Ni5Cu4In2Sb (P3m1)

Ni5Cu4In2Sb was modelled from Ni5Cu4Sn2Sb (P3m1; itself made from Ni3Sn by substitution) by replacing Sn by In.

Method
VASP relaxed the cell in r2SCAN, with PBE PAW potentials (Ni, Cu, In_d, Sb), a 500 eV cutoff, Gaussian smearing of 0.1 eV. A copy was also relaxed with the machine-learned potential MACE-MPA-0.

Computing times, on virtual CPUs of a shared Intel Xeon server
Method | k-points | One run
r2SCAN (VASP) | 9×9×3 | not given
r2SCAN (GPAW) | 9×9×3 | 4.7 min on 8 CPUs
revTPSS (VASP) | 9×9×3 | not given
MACE-MPA-0 | n/a | under 1 s on 1 CPU
One run is the wall time to compute the 12-atom cell from scratch, at fixed geometry with those k-points, plus any analysis of its bands, orbitals and charges, which differs between methods.

A machine-learned potential finds that this structure, once disturbed, distorts and gains at least 68 meV per atom. The properties listed below are for a state with no moment on Ni. The density of states is a broadened average over interpolated bands, and can be 20% or more from the value at the Fermi level itself.

Properties
Formation energy (eV/atom): r2SCAN gives 0.045, MACE-MPA-0 gives 0.041
Volume per atom (Å³): r2SCAN gives 13.25, MACE-MPA-0 gives 13.70
Density of states within 0.4 eV of E_F (states/eV per atom): r2SCAN gives 0.62

It has no band gap in r2SCAN, and the states at the Fermi level are mainly Ni d.

Stability
At 0 K, MACE-MPA-0 finds it unstable against strain. In r2SCAN it is unstable against its elements.

Structure
The crystal is trigonal (P3m1). Its primitive cell in extended XYZ format, in Å:
12
Lattice="4.2154 0 0 -2.1077 3.6506 0 0 0 10.3326" pbc="T T T"
Ni 0 2.434 1.705
Ni 0 0 5.195
Ni 2.108 1.217 6.024
Ni 2.108 1.217 8.598
Ni 0 0 7.71
Cu 2.108 1.217 0.887
Cu 0 0 2.542
Cu 0 2.434 4.353
Cu 0 2.434 9.464
In 0 0 10.265
In 0 2.434 6.916
Sb 2.108 1.217 3.502